Crystal record: WCrP2 (P3m1)

WCrP2 was modelled from WMoN2 (P3m1; itself made from MoN by substitution) by replacing Mo by Cr, then replacing N by P.

Method
PBE: plane-wave DFT (VASP), gave the structure
PET-OMat-S: machine-learned potential, relaxed for itself
r2SCAN: meta-GGA DFT (VASP), at the PBE geometry

Computing times, on virtual CPUs of a shared server
Method | k-points | One run
PBE (VASP) | 15×15×4 | 3.5 min on 2 CPUs
r2SCAN (VASP) | 15×15×4 | 7.9 min on 2 CPUs
PET-OMat-S | n/a | under 1 s on 1 CPU
One run is the wall time to compute the 8-atom cell from scratch, at fixed geometry with those k-points, plus any analysis of its bands, orbitals and charges, which differs between methods.

The density of states is a broadened average over interpolated bands, and can be 20% or more from the value at the Fermi level itself. The properties listed below are for a state with no moment on Cr. The formation energy's elemental references include orthorhombic P.

Structure
The crystal is trigonal (P3m1). Its primitive cell in JSON:
{"lattice_angstrom": [[3.1806, 0.0, 0.0], [-1.5903, 2.7545, 0.0], [0.0, 0.0, 12.3516]], "species": ["P", "P", "P", "P", "Cr", "Cr", "W", "W"], "fractional": [[0.3333, 0.6667, 0.3901], [0.6667, 0.3333, 0.6263], [0.6667, 0.3333, 0.8578], [0.3333, 0.6667, 0.1258], [0.0, 0.0, 0.7431], [0.0, 0.0, 0.5069], [0.0, 0.0, 0.2575], [0.0, 0.0, 0.9925]]}

Stability
At 0 K, PET-OMat-S finds no imaginary vibration in a supercell of 32 atoms.

Properties
Property | PBE | PET-OMat-S | r2SCAN
Formation energy (eV/atom) | −0.449 | −0.439 | n/a
Volume per atom (Å³) | 13.53 | 13.55 | n/a
Bulk modulus (GPa) | n/a | 198 | n/a
Density of states within 0.4 eV of E_F (states/eV per atom) | 0.56 | n/a | 0.51

It has no band gap in PBE, and the states at the Fermi level are mainly Cr d and W d.